La2Bi2O4TeSe (Pm)

This crystal was modelled from LaBiO2Se (P21/m) by replacing 50% of the Se by Te in an ordered pattern.

HSE06: hybrid DFT (VASP), gave the structure
r2SCAN: meta-GGA DFT (VASP), relaxed for itself
SevenNet-0: machine-learned potential, relaxed for itself

Computing times, on virtual CPUs of a shared Intel Xeon server
Method | k-points | One run
HSE06 (VASP) | 2×3×2 | 10 min on 16 CPUs
r2SCAN (VASP) | 4×7×4 | 3.5 min on 8 CPUs
mBJ (VASP) | 4×7×4 | 10 min on 2 CPUs
Hartree-Fock (VASP) | 3×4×2 | 14 min on 16 CPUs
SevenNet-0 | n/a | under 1 s on 1 CPU
One run is the wall time to compute the 10-atom cell from scratch, at fixed geometry with those k-points, plus any analysis of its bands, orbitals and charges, which differs between methods. Semilocal runs correct the energies, forces and stresses of HSE06 (VASP) for a coarse k-mesh, and a single run's time leaves them out.

Spin-orbit coupling is left out of the properties listed below, though the crystal holds Bi and Te. The HSE06 k-mesh is coarse, which can put its gap about 0.1 eV off.

The crystal is monoclinic (Pm). Its primitive cell in JSON:
{"lattice_angstrom": [[7.0147, 0.0, 0.0171], [0.0, 4.1252, 0.0], [-2.3427, 0.0, 7.5991]], "species": ["O", "O", "O", "O", "Te", "Se", "La", "La", "Bi", "Bi"], "fractional": [[0.0064, 0.75, 0.6305], [0.9998, 0.25, 0.3683], [0.9809, 0.75, 0.1122], [0.0154, 0.25, 0.8877], [0.5583, 0.75, 0.7661], [0.4421, 0.25, 0.2477], [0.1826, 0.75, 0.4088], [0.8239, 0.25, 0.579], [0.1769, 0.75, 0.9337], [0.8137, 0.25, 0.0659]]}

Property | HSE06 | r2SCAN | SevenNet-0
Band gap (eV) | 2.49 | 2.07 | n/a
Formation energy (eV/atom) | −2.049 | −2.166 | −2.009
Volume per atom (Å³) | 22.01 | 22.21 | 22.23
Bulk modulus (GPa) | n/a | n/a | 58

In HSE06 the gap is indirect; the valence edge is mainly Te p. Hartree-Fock typically makes a semiconductor's gap 5.9 eV too wide. Hartree-Fock in the program VASP disagrees on the band gap, giving 7.91 eV.

At 0 K, PBEsol in the program VASP finds almost no stiffness against one strain. Its HSE06 energy of mixing from LaBiO2Se and LaBiO2Te in the P21/m structure is +12 meV/atom.